Computed properties of CuCr4AlTe8 (F-43m)

The starting structure is that of CuAlCr4S8 (F-43m), with S replaced by Te.

Method
The DFT code relaxed the cell in PBE, with the DFT code's soft PAW datasets, plane waves to 420 eV, Gaussian smearing of 0.02 eV. A copy was also relaxed with the machine-learned potential MACE-MPA-0.

Computing times, on virtual CPUs of a shared Intel Xeon (Granite Rapids) server
Method | k-points | One run
PBE | 5×5×5 | 1.8 min on 8 CPUs
MACE-MPA-0 | n/a | under 1 s on 1 CPU
One run is the wall time to compute the 14-atom cell from scratch, at fixed geometry with those k-points, plus any analysis of its bands, orbitals and charges, which differs between methods.

Bulk CuCr4AlTe8 was computed with parallel spins. At its relaxed geometry under PBE, the lower of two antiparallel starts ends within 15 meV per magnetic atom, so the true order is left open.

Structure
The crystal is cubic (F-43m). Its primitive cell in extended XYZ format, in Å:
14
Lattice="0 5.6879 -5.6879 0 5.6879 5.6879 5.6879 -5.6879 0" pbc="T T T"
Al 0 5.688 0
Cr 1.382 4.306 -4.306
Cr 4.306 4.306 -1.382
Cr 4.306 1.382 -4.306
Cr 1.382 1.382 -1.382
Cu 2.844 2.844 2.844
Te 4.359 1.329 4.359
Te 1.329 1.329 1.329
Te 1.329 4.359 4.359
Te 4.359 4.359 1.329
Te 4.149 1.539 -1.539
Te 1.539 7.226 1.539
Te 1.539 4.149 -1.539
Te 4.149 -1.539 1.539

Al has 4 Te at 2.66 Å; Cr has 6 Te at 2.71 to 2.78 Å; Cu has 4 Te at 2.62 Å.

Properties
Property | Method and value
Formation energy (eV/atom) | PBE gives −0.232, MACE-MPA-0 gives −0.263
Spin moment per atom (μB) | PBE gives 0.85
Volume per atom (Å³) | PBE gives 26.29, MACE-MPA-0 gives 26.49
Bulk modulus (GPa) | MACE-MPA-0 gives 56
Highest TO phonon at Γ (cm⁻¹) | PBE gives 281, MACE-MPA-0 gives 263

It has no band gap in PBE.

Stability
At 0 K, PBE finds no imaginary vibration at the zone centre.